Relaxed structures: TaIrSi

In TaIrSi, one Ta atom in 8 was replaced by Sc, Mn or Mo. All runs used one cell of 24 atoms, in which the atoms and the lattice relaxed.

TaIrSi (Pnma), relaxed in r2SCAN+rVV10:
{"group": "Pnma", "cell": {"a": 6.383, "b": 3.772, "c": 7.261}, "sites": [["Ir", "4c", 0.145, 0.75, 0.5652], ["Si", "4c", 0.2317, 0.25, 0.3757], ["Ta", "4c", 0.024, 0.75, 0.1717]]}

Sc substituting for Ta in TaIrSi (Pnma), 1 in 8, relaxed in r2SCAN:
24
Lattice="-6.3989 3.8108 -0.0071 6.3989 3.8108 0.0071 -0.0081 -3.8108 -7.2782" pbc="T T T"
Ir -2.284 0.953 -6.797
Ir 4.146 0.953 -6.789
Si 1.71 0.953 -6.421
Si -4.671 0.953 -6.345
Ta -0.152 -0.95 -6.028
Ta -0.152 2.856 -6.028
Ta 3.046 2.786 -4.908
Ta -3.353 2.93 -4.916
Si -1.494 0.953 -4.556
Si 4.961 0.953 -4.531
Ir 0.896 0.953 -4.153
Ir 0.974 4.764 -4.062
Ir -0.951 -0.96 -3.185
Ir -0.951 2.865 -3.185
Si 1.463 2.823 -2.742
Si -4.936 2.894 -2.749
Ta 3.334 0.953 -2.405
Sc -3.057 0.953 -2.316
Ta 0.128 4.764 -1.258
Ta 0.165 0.953 -1.245
Si 4.683 2.843 -0.889
Si -1.716 2.873 -0.896
Ir 2.257 2.833 -0.464
Ir -4.142 2.884 -0.471

Sc substituting for Ta in TaIrSi (Pnma), 1 in 8, relaxed in PBEsol:
24
Lattice="-6.364 3.8037 -0.0056 6.364 3.8037 0.0056 -0.0064 -3.8037 -7.2597" pbc="T T T"
Ir -2.265 0.951 -6.793
Ir 4.127 0.951 -6.779
Si 1.698 0.951 -6.398
Si -4.652 0.951 -6.328
Ta -0.154 -0.947 -6.007
Ta -0.154 2.849 -6.007
Ta 3.03 2.792 -4.899
Ta -3.334 2.914 -4.904
Si -1.494 0.951 -4.542
Si 4.925 0.951 -4.525
Ir 0.897 0.951 -4.131
Ir 0.966 4.755 -4.05
Ir -0.943 -0.958 -3.182
Ir -0.943 2.86 -3.182
Si 1.464 2.822 -2.732
Si -4.9 2.884 -2.737
Ta 3.321 0.951 -2.391
Sc -3.038 0.951 -2.315
Ta 0.165 0.951 -1.25
Ta 0.13 4.755 -1.259
Si 4.66 2.844 -0.893
Si -1.704 2.862 -0.898
Ir 2.243 2.828 -0.455
Ir -4.121 2.878 -0.46

Sc substituting for Ta in TaIrSi (Pnma), 1 in 8, relaxed in r2SCAN+rVV10:
24
Lattice="-6.3824 3.8015 -0.0066 6.3824 3.8015 0.0066 -0.0076 -3.8015 -7.2641" pbc="T T T"
Ir -2.277 0.95 -6.786
Ir 4.137 0.95 -6.777
Si 1.705 0.95 -6.406
Si -4.661 0.95 -6.333
Ta -0.152 -0.947 -6.015
Ta -0.152 2.848 -6.015
Ta 3.038 2.782 -4.899
Ta -3.344 2.92 -4.906
Si -1.492 0.95 -4.547
Si 4.946 0.95 -4.524
Ir 0.895 0.95 -4.143
Ir 0.971 4.752 -4.055
Ir -0.947 -0.957 -3.179
Ir -0.947 2.858 -3.179
Si 1.461 2.817 -2.735
Si -4.921 2.885 -2.742
Ta 3.327 0.95 -2.399
Sc -3.049 0.95 -2.314
Ta 0.129 4.752 -1.255
Ta 0.164 0.95 -1.244
Si 4.671 2.837 -0.889
Si -1.711 2.865 -0.895
Ir 2.251 2.826 -0.462
Ir -4.131 2.876 -0.469

Sc substituting for Ta in TaIrSi (Pnma), 1 in 8, relaxed in HSE06:
24
Lattice="-6.3938 3.8036 -0.0066 6.3938 3.8036 0.0066 -0.0076 -3.8036 -7.2491" pbc="T T T"
Ir -2.288 0.951 -6.767
Ir 4.132 0.951 -6.762
Si 1.703 0.951 -6.395
Si -4.662 0.951 -6.319
Ta -0.146 -0.952 -6.005
Ta -0.146 2.854 -6.005
Ta 3.049 2.77 -4.889
Ta -3.345 2.935 -4.896
Si -1.484 0.951 -4.541
Si 4.962 0.951 -4.51
Ir 0.887 0.951 -4.136
Ir 0.972 4.754 -4.044
Ir -0.946 -0.959 -3.177
Ir -0.946 2.86 -3.177
Si 1.465 2.817 -2.735
Si -4.929 2.889 -2.742
Ta 3.324 0.951 -2.401
Sc -3.057 0.951 -2.3
Ta 0.124 4.754 -1.255
Ta 0.162 0.951 -1.235
Si 4.676 2.838 -0.883
Si -1.718 2.868 -0.89
Ir 2.258 2.829 -0.459
Ir -4.136 2.877 -0.466

Sc substituting for Ta in TaIrSi (Pnma), 1 in 8, relaxed in HSE12s:
24
Lattice="-6.3828 3.7953 -0.0071 6.3828 3.7953 0.0071 -0.0082 -3.7953 -7.2373" pbc="T T T"
Ir -2.287 0.949 -6.755
Ir 4.125 0.949 -6.749
Si 1.702 0.949 -6.388
Si -4.654 0.949 -6.309
Ta -0.146 -0.949 -5.994
Ta -0.146 2.847 -5.994
Ta 3.043 2.763 -4.883
Ta -3.34 2.93 -4.89
Si -1.483 0.949 -4.532
Si 4.954 0.949 -4.501
Ir 0.882 0.949 -4.132
Ir 0.969 4.744 -4.037
Ir -0.943 -0.956 -3.171
Ir -0.943 2.853 -3.171
Si 1.46 2.81 -2.731
Si -4.923 2.883 -2.738
Ta 3.318 0.949 -2.396
Sc -3.053 0.949 -2.295
Ta 0.124 4.744 -1.254
Ta 0.161 0.949 -1.234
Si 4.667 2.831 -0.88
Si -1.716 2.862 -0.887
Ir 2.256 2.821 -0.46
Ir -4.126 2.872 -0.467

Mn substituting for Ta in TaIrSi (Pnma), 1 in 8, spin-polarized, relaxed in r2SCAN:
24
Lattice="-6.3746 3.7972 -0.0039 6.3746 3.7972 0.0039 -0.0044 -3.7972 -7.2552" pbc="T T T"
Ir -2.264 0.949 -6.761
Ir 4.148 0.949 -6.761
Si -4.651 0.949 -6.351
Si 1.722 0.949 -6.371
Ta -0.157 -0.929 -6.019
Ta -0.157 2.827 -6.019
Ta 3.036 2.795 -4.864
Ta -3.339 2.901 -4.868
Si -1.505 0.949 -4.5
Si 4.937 0.949 -4.522
Ir 0.891 0.949 -4.124
Ir 0.971 4.746 -4.07
Ir -0.941 -0.955 -3.168
Ir -0.941 2.853 -3.168
Si 1.487 2.845 -2.722
Si -4.888 2.851 -2.726
Mn -3.023 0.949 -2.385
Ta 3.32 0.949 -2.392
Ta 0.151 0.949 -1.268
Ta 0.127 4.746 -1.231
Si -1.738 2.84 -0.917
Si 4.637 2.855 -0.913
Ir 2.249 2.838 -0.469
Ir -4.125 2.858 -0.473

Mn substituting for Ta in TaIrSi (Pnma), 1 in 8, spin-polarized, relaxed in PBEsol:
24
Lattice="-6.331 3.7838 -0.0007 6.331 3.7838 0.0007 -0.0008 -3.7838 -7.2331" pbc="T T T"
Ir -2.241 0.946 -6.749
Ir 4.115 0.946 -6.75
Si -4.631 0.946 -6.343
Si 1.707 0.946 -6.334
Ta -0.161 -0.921 -5.996
Ta -0.161 2.813 -5.996
Ta 3.014 2.811 -4.848
Ta -3.317 2.865 -4.849
Si -1.507 0.946 -4.47
Si 4.884 0.946 -4.515
Ir 0.895 0.946 -4.091
Ir 0.949 4.73 -4.068
Ir -0.929 -0.95 -3.158
Ir -0.929 2.841 -3.158
Si -4.827 2.82 -2.712
Si 1.504 2.856 -2.711
Mn -2.982 0.946 -2.394
Ta 3.31 0.946 -2.372
Ta 0.147 0.946 -1.279
Ta 0.134 4.73 -1.229
Si -1.727 2.82 -0.924
Si 4.604 2.856 -0.923
Ir -4.096 2.836 -0.465
Ir 2.235 2.84 -0.464

Mn substituting for Ta in TaIrSi (Pnma), 1 in 8, spin-polarized, relaxed in r2SCAN+rVV10:
24
Lattice="-6.3586 3.7876 -0.0036 6.3586 3.7876 0.0036 -0.0042 -3.7876 -7.2418" pbc="T T T"
Ir -2.257 0.947 -6.751
Ir 4.136 0.947 -6.75
Si 1.717 0.947 -6.356
Si -4.642 0.947 -6.34
Ta -0.157 -0.927 -6.007
Ta -0.157 2.82 -6.007
Ta 3.028 2.791 -4.856
Ta -3.331 2.89 -4.859
Si -1.502 0.947 -4.491
Si 4.921 0.947 -4.514
Ir 0.89 0.947 -4.113
Ir 0.965 4.734 -4.064
Ir -0.938 -0.952 -3.161
Ir -0.938 2.846 -3.161
Si -4.872 2.842 -2.72
Si 1.487 2.84 -2.716
Mn -3.014 0.947 -2.383
Ta 3.313 0.947 -2.386
Ta 0.15 0.947 -1.267
Ta 0.128 4.734 -1.229
Si -1.733 2.832 -0.917
Si 4.626 2.849 -0.913
Ir -4.115 2.849 -0.471
Ir 2.244 2.832 -0.468

Mn substituting for Ta in TaIrSi (Pnma), 1 in 8, spin-polarized, relaxed in HSE06:
24
Lattice="-6.3705 3.8023 -0.0044 6.3705 3.8023 0.0044 -0.005 -3.8023 -7.2307" pbc="T T T"
Ir -2.269 0.951 -6.733
Ir 4.143 0.951 -6.739
Si 1.714 0.951 -6.366
Si -4.641 0.951 -6.318
Ta -0.152 -0.936 -6.001
Ta -0.152 2.837 -6.001
Ta 3.041 2.769 -4.854
Ta -3.329 2.934 -4.859
Si -1.492 0.951 -4.495
Si 4.949 0.951 -4.503
Ir 0.88 0.951 -4.123
Ir 0.988 4.753 -4.042
Ir -0.939 -0.96 -3.17
Ir -0.939 2.861 -3.17
Si 1.478 2.835 -2.714
Si -4.893 2.868 -2.718
Ta 3.307 0.951 -2.389
Mn -3.033 0.951 -2.345
Ta 0.149 0.951 -1.261
Ta 0.118 4.753 -1.236
Si -1.739 2.852 -0.91
Si 4.632 2.851 -0.906
Ir 2.245 2.832 -0.456
Ir -4.125 2.872 -0.46

Mn substituting for Ta in TaIrSi (Pnma), 1 in 8, spin-polarized, relaxed in HSE12s:
24
Lattice="-6.3626 3.7978 -0.005 6.3626 3.7978 0.005 -0.0057 -3.7978 -7.2198" pbc="T T T"
Ir -2.269 0.949 -6.717
Ir 4.137 0.949 -6.73
Si 1.711 0.949 -6.362
Si -4.634 0.949 -6.305
Ta -0.15 -0.936 -5.991
Ta -0.15 2.835 -5.991
Ta -3.326 2.94 -4.855
Ta 3.037 2.756 -4.85
Si -1.483 0.949 -4.494
Si 4.947 0.949 -4.496
Ir 0.877 0.949 -4.121
Ir 0.988 4.747 -4.033
Ir -0.94 -0.959 -3.168
Ir -0.94 2.857 -3.168
Si 1.471 2.827 -2.711
Si -4.892 2.869 -2.716
Ta 3.302 0.949 -2.387
Mn -3.032 0.949 -2.332
Ta 0.149 0.949 -1.256
Ta 0.116 4.747 -1.235
Si 4.627 2.843 -0.901
Si -1.736 2.854 -0.906
Ir 2.243 2.824 -0.454
Ir -4.12 2.872 -0.459

Mo substituting for Ta in TaIrSi (Pnma), 1 in 8, relaxed in r2SCAN:
24
Lattice="-6.3866 3.7792 0.0081 6.3866 3.7792 -0.0081 0.0093 -3.7792 -7.261" pbc="T T T"
Ir -2.244 0.945 -6.764
Ir 4.119 0.945 -6.802
Si -4.661 0.945 -6.369
Si 1.721 0.945 -6.349
Ta -0.154 -0.935 -6.021
Ta -0.154 2.825 -6.021
Ta -3.339 2.833 -4.866
Ta 3.048 2.836 -4.874
Si 4.913 0.945 -4.55
Si -1.486 0.945 -4.482
Ir 0.937 0.945 -4.088
Ir 0.942 4.724 -4.125
Ir -0.911 -0.959 -3.159
Ir -0.911 2.849 -3.159
Si -4.887 2.812 -2.713
Si 1.499 2.856 -2.721
Mo -3.027 0.945 -2.418
Ta 3.361 0.945 -2.382
Ta 0.141 0.945 -1.26
Ta 0.163 4.724 -1.236
Si -1.735 2.828 -0.919
Si 4.652 2.841 -0.927
Ir -4.132 2.831 -0.459
Ir 2.255 2.838 -0.467

Mo substituting for Ta in TaIrSi (Pnma), 1 in 8, relaxed in PBEsol:
24
Lattice="-6.3508 3.7773 0.0077 6.3508 3.7773 -0.0077 0.0088 -3.7773 -7.2401" pbc="T T T"
Ir -2.231 0.944 -6.753
Ir 4.1 0.944 -6.793
Si -4.642 0.944 -6.349
Si 1.705 0.944 -6.328
Ta -0.155 -0.934 -5.997
Ta -0.155 2.823 -5.997
Ta -3.323 2.834 -4.858
Ta 3.028 2.832 -4.866
Si -1.489 0.944 -4.47
Si 4.879 0.944 -4.538
Ir 0.929 0.944 -4.07
Ir 0.937 4.722 -4.105
Ir -0.908 -0.958 -3.157
Ir -0.908 2.846 -3.157
Si -4.851 2.811 -2.706
Si 1.5 2.855 -2.714
Mo -3.008 0.944 -2.398
Ta 3.343 0.944 -2.37
Ta 0.143 0.944 -1.265
Ta 0.166 4.722 -1.239
Si -1.718 2.828 -0.918
Si 4.633 2.838 -0.925
Ir -4.109 2.829 -0.451
Ir 2.241 2.837 -0.459

Mo substituting for Ta in TaIrSi (Pnma), 1 in 8, relaxed in r2SCAN+rVV10:
24
Lattice="-6.3703 3.7708 0.008 6.3703 3.7708 -0.008 0.0092 -3.7708 -7.2463" pbc="T T T"
Ir -2.239 0.943 -6.752
Ir 4.109 0.943 -6.79
Si -4.651 0.943 -6.355
Si 1.715 0.943 -6.335
Ta -0.154 -0.933 -6.008
Ta -0.154 2.819 -6.008
Ta -3.331 2.828 -4.857
Ta 3.04 2.828 -4.865
Si -1.485 0.943 -4.474
Si 4.9 0.943 -4.542
Ir 0.934 0.943 -4.079
Ir 0.94 4.713 -4.115
Ir -0.909 -0.957 -3.154
Ir -0.909 2.842 -3.154
Si -4.873 2.806 -2.707
Si 1.497 2.85 -2.715
Mo -3.019 0.943 -2.411
Ta 3.353 0.943 -2.377
Ta 0.142 0.943 -1.258
Ta 0.162 4.713 -1.234
Si -1.729 2.822 -0.918
Si 4.642 2.834 -0.926
Ir -4.121 2.825 -0.457
Ir 2.249 2.832 -0.465

Mo substituting for Ta in TaIrSi (Pnma), 1 in 8, relaxed in HSE06:
24
Lattice="-6.3821 3.7673 0.0099 6.3821 3.7673 -0.0099 0.0113 -3.7673 -7.2349" pbc="T T T"
Ir 4.109 0.942 -6.779
Ir -2.246 0.942 -6.74
Si -4.655 0.942 -6.348
Si 1.722 0.942 -6.326
Ta -0.148 -0.932 -6.001
Ta -0.148 2.815 -6.001
Ta 3.051 2.832 -4.857
Ta -3.331 2.819 -4.847
Si -1.478 0.942 -4.464
Si 4.912 0.942 -4.535
Ir 0.94 0.942 -4.067
Ir 0.939 4.709 -4.111
Ir -0.904 -0.955 -3.149
Ir -0.904 2.839 -3.149
Si -4.886 2.8 -2.699
Si 1.496 2.851 -2.709
Mo -3.026 0.942 -2.419
Ta 3.359 0.942 -2.373
Ta 0.136 0.942 -1.253
Ta 0.158 4.709 -1.229
Si -1.737 2.817 -0.916
Si 4.645 2.834 -0.926
Ir -4.124 2.821 -0.456
Ir 2.258 2.83 -0.466

Mo substituting for Ta in TaIrSi (Pnma), 1 in 8, relaxed in HSE12s:
24
Lattice="-6.3701 3.758 0.0099 6.3701 3.758 -0.0099 0.0114 -3.758 -7.2213" pbc="T T T"
Ir 4.1 0.94 -6.764
Ir -2.242 0.94 -6.727
Si -4.644 0.94 -6.336
Si 1.72 0.94 -6.314
Ta -0.148 -0.93 -5.99
Ta -0.148 2.809 -5.99
Ta -3.325 2.812 -4.838
Ta 3.046 2.825 -4.848
Si -1.475 0.94 -4.454
Si 4.906 0.94 -4.527
Ir 0.936 0.94 -4.059
Ir 0.938 4.698 -4.103
Ir -0.901 -0.953 -3.143
Ir -0.901 2.832 -3.143
Si -4.878 2.792 -2.693
Si 1.492 2.845 -2.703
Mo -3.018 0.94 -2.415
Ta 3.352 0.94 -2.369
Ta 0.136 0.94 -1.25
Ta 0.157 4.698 -1.226
Si -1.737 2.808 -0.916
Si 4.633 2.829 -0.925
Ir -4.116 2.814 -0.456
Ir 2.254 2.823 -0.466
